Relaxed structures: PbSiO3

One point defect at a time was put into PbSiO3: Pb vacancy (site 1 of 3); Pb vacancy (site 3 of 3); O interstitial. The perfect cell has 60 atoms. Its lattice was held, and the atoms relaxed.

PbSiO3 (P2/c), relaxed in r2SCAN:
{"group": "P2/c", "cell": {"a": 11.252, "b": 7.061, "c": 13.02, "beta": 119.75}, "sites": [["O", "2c", 0, 0.5, 0], ["O", "2f", 0.5, 0.227, 0.75], ["O", "4g", 0.1007, 0.2849, 0.695], ["O", "4g", 0.1412, 0.0442, 0.3568], ["O", "4g", 0.1838, 0.2389, 0.5454], ["O", "4g", 0.2466, 0.4267, 0.1685], ["O", "4g", 0.2828, 0.3683, 0.411], ["O", "4g", 0.3627, 0.0513, 0.2887], ["O", "4g", 0.388, 0.0558, 0.5444], ["O", "4g", 0.4003, 0.2914, 0.8914], ["Pb", "4g", 0.1282, 0.0598, 0.1747], ["Pb", "4g", 0.2, 0.3062, 0.9003], ["Pb", "4g", 0.4363, 0.3825, 0.3462], ["Si", "4g", 0.1382, 0.4058, 0.6078], ["Si", "4g", 0.2495, 0.1803, 0.4622], ["Si", "4g", 0.4634, 0.1275, 0.8457]]}

A neutral Pb vacancy (site 1 of 3) in PbSiO3 (P2/c), 60-atom cell, relaxed in r2SCAN:
59
Lattice="0 -7.061 0 -11.2524 0 0.0064 -4.7988 0 -11.3021" pbc="T T T"
O -5.109 -3.646 -11.181
O -14.348 -5.268 -10.959
Si -7.865 -1.297 -10.849
O -12.065 -6.576 -10.727
O -8.6 -2.639 -10.325
Pb -7.725 -4.923 -10.091
Si -15.229 -4.17 -10.105
O -10.031 -5.034 -9.854
Pb -10.749 -2.746 -9.615
O -7.321 -0.413 -9.603
O -14.365 -2.962 -9.517
Si -11.131 -6.145 -9.437
Pb -4.614 -0.342 -9.296
O -4.78 -5.064 -9.002
O -10.449 -0.415 -8.834
O -12.175 -5.397 -8.373
O -7.59 -4.689 -7.782
O -14.011 -0.159 -7.778
Pb -8.557 -0.693 -7.572
O -9.59 -2.912 -7.549
Pb -13.468 -2.484 -7.419
O -5.669 -0.168 -7.292
Si -13.061 -6.077 -7.161
O -4.417 -2.496 -6.941
Pb -5.353 -4.843 -6.76
Si -8.804 -4.128 -6.844
O -9.716 -5.464 -6.493
O -13.87 -4.888 -6.319
Si -5.145 -1.255 -6.216
O -11.982 -6.735 -6.126
O -8.218 -3.689 -5.387
O -6.466 -1.794 -5.426
Si -10.792 -5.933 -5.342
O -4.2 -0.465 -5.148
O -11.353 -4.579 -4.64
O -2.323 -2.243 -4.56
Si -7.173 -2.895 -4.42
O -10.126 -6.897 -4.244
Pb -2.07 -4.378 -4.112
Si -3.159 -0.938 -3.98
O -6.134 -3.97 -3.843
Pb -7.663 -6.722 -3.736
O -2.277 -6.666 -3.579
O -7.921 -1.964 -3.331
O -4.036 -1.506 -2.729
Pb -11.198 -6.932 -2.236
O -5.836 -6.654 -2.249
O -1.743 -4.008 -2.026
O -10.991 -2.099 -2.008
Pb -5.283 -4.335 -1.82
O -8.737 -6.753 -1.646
Si -5.061 -0.848 -1.618
Si -0.888 -2.867 -1.199
O -7.448 -4.461 -1.079
Pb -8.365 -2.215 -1.101
O -6.005 -2.048 -1.079
O -1.855 -1.696 -0.569
Si -8.213 -5.747 -0.474
O -4.093 -0.335 -0.389

A neutral Pb vacancy (site 1 of 3) in PbSiO3 (P2/c), 60-atom cell, relaxed in PBEsol:
59
Lattice="0 -7.0435 0 -11.2051 0 -0.0104 -4.7955 0 -11.3138" pbc="T T T"
O -5.158 -3.615 -11.127
O -14.347 -5.263 -11.013
Si -7.819 -1.26 -10.882
O -12.042 -6.564 -10.761
O -8.545 -2.612 -10.35
Pb -7.686 -4.881 -10.099
Si -15.182 -4.154 -10.114
O -10.01 -4.982 -9.913
O -14.291 -2.937 -9.561
Pb -10.705 -2.698 -9.636
O -7.249 -0.373 -9.639
Si -11.098 -6.109 -9.476
Pb -4.604 -0.341 -9.311
O -4.755 -5.057 -8.98
O -10.396 -0.394 -8.873
O -12.15 -5.369 -8.403
O -7.546 -4.672 -7.788
O -13.967 -0.196 -7.803
O -9.537 -2.862 -7.553
Pb -8.496 -0.651 -7.6
Pb -13.423 -2.504 -7.43
O -5.677 -0.166 -7.31
Si -13.03 -6.073 -7.19
O -4.426 -2.515 -6.952
Si -8.772 -4.106 -6.857
Pb -5.331 -4.837 -6.735
O -9.702 -5.452 -6.55
O -13.852 -4.879 -6.356
Si -5.149 -1.259 -6.233
O -11.956 -6.742 -6.145
O -6.498 -1.787 -5.459
Si -10.76 -5.924 -5.371
O -8.217 -3.725 -5.362
O -4.216 -0.46 -5.147
O -11.318 -4.569 -4.653
O -2.325 -2.255 -4.585
Si -7.154 -2.907 -4.423
O -10.065 -6.898 -4.286
Pb -2.092 -4.395 -4.097
Si -3.167 -0.957 -3.984
O -6.078 -3.975 -3.878
Pb -7.629 -6.726 -3.762
O -2.267 -6.677 -3.566
O -7.882 -1.971 -3.315
O -4.042 -1.537 -2.726
Pb -11.156 -6.943 -2.281
O -5.825 -6.627 -2.247
O -1.718 -4.032 -1.995
O -10.88 -2.134 -2.001
Pb -5.269 -4.313 -1.824
O -8.723 -6.752 -1.676
Si -5.047 -0.841 -1.605
Si -0.87 -2.865 -1.189
O -7.441 -4.433 -1.111
Pb -8.359 -2.203 -1.084
O -5.977 -2.049 -1.029
O -1.823 -1.639 -0.624
Si -8.195 -5.734 -0.504
O -4.063 -0.289 -0.397

A neutral Pb vacancy (site 3 of 3) in PbSiO3 (P2/c), 60-atom cell, relaxed in r2SCAN:
59
Lattice="0 -7.061 0 -11.2524 0 0.0064 -4.7988 0 -11.3021" pbc="T T T"
O -12.001 -6.742 -10.82
Si -7.845 -1.347 -10.82
O -14.319 -5.442 -10.719
O -8.566 -2.697 -10.287
Pb -7.571 -5.028 -10.207
Si -15.21 -4.171 -10.196
O -9.973 -5.109 -10.117
Si -11.001 -6.261 -9.607
O -14.259 -3.012 -9.572
O -7.414 -0.341 -9.629
Pb -10.663 -2.811 -9.486
O -5.158 -4.68 -9.249
O -10.309 -0.494 -8.951
O -11.961 -5.484 -8.515
O -7.841 -5.104 -7.866
O -13.797 -0.322 -7.859
Pb -13.765 -2.491 -7.559
Pb -8.297 -0.497 -7.575
O -9.666 -3.065 -7.537
Si -12.978 -6.073 -7.381
Pb -5.242 -5.025 -7.04
O -14.008 -4.839 -7.022
Si -8.78 -4.216 -6.87
O -5.949 -0.219 -6.859
O -4.466 -2.508 -6.677
O -12.051 -6.475 -6.094
O -9.672 -5.315 -6.041
Si -5.134 -1.225 -5.912
O -7.8 -3.487 -5.79
Si -10.992 -5.677 -5.14
O -3.986 -0.344 -5.142
O -6.126 -1.83 -4.753
Pb -10.863 -2.058 -4.572
O -1.979 -1.995 -4.634
O -11.678 -4.345 -4.548
Si -7.206 -2.995 -4.344
O -10.494 -6.681 -3.976
Si -2.943 -0.859 -3.975
Pb -2.625 -4.316 -3.935
Pb -7.631 -6.578 -3.671
O -6.545 -4.286 -3.64
O -8.34 -2.245 -3.456
O -2.168 -6.664 -3.331
O -3.886 -1.612 -2.847
O -5.741 -6.74 -2.375
O -11.259 -1.891 -2.302
Pb -11.525 -6.605 -1.929
O -1.744 -3.985 -1.908
Si -4.972 -0.967 -1.782
O -8.744 -6.682 -1.642
Pb -5.368 -4.443 -1.642
Si -0.853 -2.82 -1.266
O -6.016 -2.127 -1.346
Pb -8.354 -2.167 -1.126
O -7.489 -4.449 -0.837
O -4.055 -0.499 -0.5
Si -8.248 -5.802 -0.368
O -1.715 -1.747 -0.377
O -11.018 -3.537 -0.274

A neutral Pb vacancy (site 3 of 3) in PbSiO3 (P2/c), 60-atom cell, relaxed in PBEsol:
59
Lattice="0 -7.0435 0 -11.2051 0 -0.0104 -4.7955 0 -11.3138" pbc="T T T"
O -11.985 -6.759 -10.85
Si -7.811 -1.338 -10.831
O -14.315 -5.468 -10.729
O -8.514 -2.71 -10.309
O -9.956 -5.088 -10.186
Pb -7.533 -5.006 -10.245
Si -15.147 -4.143 -10.217
Si -10.981 -6.242 -9.644
O -14.156 -3.014 -9.589
O -7.376 -0.328 -9.636
Pb -10.636 -2.805 -9.531
O -5.19 -4.607 -9.277
O -10.283 -0.494 -8.977
O -11.933 -5.442 -8.547
O -7.81 -5.074 -7.913
O -13.784 -0.301 -7.88
Pb -8.301 -0.475 -7.595
O -9.649 -3.02 -7.549
Pb -13.717 -2.47 -7.538
Si -12.945 -6.046 -7.4
Pb -5.252 -4.975 -7.057
O -13.976 -4.813 -7.006
Si -8.742 -4.18 -6.906
O -5.996 -0.182 -6.805
O -4.506 -2.501 -6.675
O -11.992 -6.467 -6.124
O -9.602 -5.298 -6.056
Si -5.149 -1.209 -5.892
O -7.728 -3.445 -5.847
Si -10.934 -5.67 -5.159
O -3.979 -0.324 -5.143
O -13.176 -2.007 -4.681
O -6.114 -1.804 -4.69
Pb -10.789 -2.061 -4.608
O -11.611 -4.336 -4.542
Si -7.194 -3.004 -4.352
O -10.414 -6.691 -4.008
Si -2.925 -0.861 -3.99
Pb -2.607 -4.308 -3.919
Pb -7.613 -6.592 -3.692
O -6.537 -4.318 -3.67
O -8.37 -2.283 -3.478
O -2.144 -6.641 -3.348
O -3.852 -1.632 -2.848
O -5.729 -6.735 -2.376
O -11.198 -1.884 -2.347
Pb -11.455 -6.595 -1.954
O -1.733 -3.999 -1.87
Si -4.95 -0.985 -1.785
O -8.754 -6.703 -1.655
Pb -5.363 -4.462 -1.645
Si -0.83 -2.808 -1.273
O -5.995 -2.154 -1.343
Pb -8.35 -2.183 -1.134
O -7.492 -4.451 -0.856
O -4.038 -0.492 -0.499
Si -8.245 -5.815 -0.381
O -1.669 -1.707 -0.383
O -10.904 -3.495 -0.311

A neutral O interstitial in PbSiO3 (P2/c), 60-atom cell, relaxed in r2SCAN:
61
Lattice="0 -7.061 0 -11.2524 0 0.0064 -4.7988 0 -11.3021" pbc="T T T"
Si -7.871 -1.248 -10.878
O -11.989 -6.658 -10.83
O -14.311 -5.391 -10.799
O -8.581 -2.578 -10.308
Pb -7.704 -4.877 -10.206
O -10.024 -4.988 -10.107
Si -15.227 -4.198 -10.113
O -7.359 -0.278 -9.677
Si -11.028 -6.145 -9.588
Pb -10.722 -2.676 -9.575
O -14.403 -3.008 -9.434
Pb -4.545 -0.422 -9.36
O -4.949 -5.045 -9.113
O -10.272 -0.341 -8.925
O -12.069 -5.432 -8.521
O -13.88 -0.332 -8.088
O -7.902 -5.044 -7.88
O -9.708 -3.003 -7.584
Pb -8.353 -0.418 -7.639
Si -13.097 -6.143 -7.447
Pb -13.409 -2.668 -7.413
O -5.545 -0.313 -7.272
O -14.062 -4.985 -6.865
Si -8.882 -4.185 -6.901
Pb -5.14 -4.902 -6.799
O -4.302 -2.605 -6.696
O -12.115 -6.703 -6.243
O -9.819 -5.367 -6.213
Si -4.99 -1.279 -6.089
O -8.017 -3.543 -5.677
Si -11.002 -5.998 -5.309
O -3.932 -0.424 -5.178
O -6.253 -1.696 -5.129
O -11.789 -4.739 -4.532
Si -7.188 -2.867 -4.44
Pb -10.802 -2.267 -4.43
O -2 -2.13 -4.424
O -10.461 -6.999 -4.185
Si -2.965 -0.924 -3.927
Pb -2.823 -4.315 -3.828
Pb -7.692 -6.577 -3.705
O -6.374 -4.049 -3.731
O -10.775 -4.493 -3.463
O -8.198 -2.013 -3.481
O -2.202 -6.707 -3.313
O -4.02 -1.594 -2.839
O -5.806 -6.673 -2.409
O -11.138 -1.944 -2.164
Pb -11.495 -6.487 -2.06
O -1.844 -3.926 -1.882
Si -5.053 -0.883 -1.766
O -8.745 -6.712 -1.658
Pb -5.401 -4.328 -1.689
O -6.076 -2.031 -1.258
Si -0.892 -2.81 -1.227
Pb -8.416 -2.128 -1.158
O -7.532 -4.426 -0.982
O -1.756 -1.64 -0.45
O -4.096 -0.38 -0.518
Si -8.228 -5.773 -0.438
O -0.041 -3.579 -0.054

A neutral O interstitial in PbSiO3 (P2/c), 60-atom cell, relaxed in PBEsol:
61
Lattice="0 -7.0435 0 -11.2051 0 -0.0104 -4.7955 0 -11.3138" pbc="T T T"
O -11.948 -6.668 -10.862
Si -7.836 -1.237 -10.892
O -14.282 -5.422 -10.785
O -8.54 -2.584 -10.334
Pb -7.656 -4.862 -10.236
O -9.991 -4.962 -10.148
Si -15.189 -4.192 -10.133
O -7.312 -0.268 -9.685
Si -10.99 -6.13 -9.619
Pb -10.687 -2.664 -9.6
O -14.368 -2.977 -9.477
Pb -4.562 -0.415 -9.371
O -4.986 -5.022 -9.118
O -10.229 -0.348 -8.953
O -12.034 -5.407 -8.549
O -13.85 -0.345 -8.109
O -7.848 -5.015 -7.907
O -9.671 -2.957 -7.591
Pb -8.325 -0.402 -7.646
Si -13.062 -6.132 -7.47
Pb -13.372 -2.66 -7.439
O -5.568 -0.302 -7.273
O -14.021 -4.965 -6.873
Si -8.844 -4.16 -6.928
Pb -5.16 -4.889 -6.801
O -4.316 -2.608 -6.695
O -12.072 -6.717 -6.272
O -9.775 -5.366 -6.258
Si -4.988 -1.265 -6.09
O -7.98 -3.535 -5.688
Si -10.959 -5.995 -5.339
O -3.918 -0.399 -5.191
O -6.248 -1.659 -5.1
O -11.758 -4.723 -4.576
Pb -10.734 -2.273 -4.454
O -1.986 -2.136 -4.451
Si -7.165 -2.867 -4.43
O -10.394 -6.992 -4.213
Si -2.949 -0.92 -3.941
Pb -2.834 -4.307 -3.845
Pb -7.659 -6.575 -3.718
O -6.344 -4.066 -3.741
O -10.763 -4.494 -3.5
O -8.195 -2.021 -3.473
O -2.187 -6.676 -3.326
O -4.003 -1.602 -2.846
O -5.787 -6.645 -2.405
O -11.06 -1.944 -2.19
Pb -11.437 -6.468 -2.086
O -1.866 -3.921 -1.882
Si -5.031 -0.88 -1.763
O -8.736 -6.698 -1.673
Pb -5.379 -4.319 -1.675
Si -0.884 -2.809 -1.246
O -6.053 -2.033 -1.239
Pb -8.408 -2.118 -1.149
O -7.522 -4.396 -0.968
O -1.709 -1.61 -0.455
O -4.065 -0.356 -0.52
Si -8.202 -5.767 -0.443
O -0.035 -3.605 -0.082
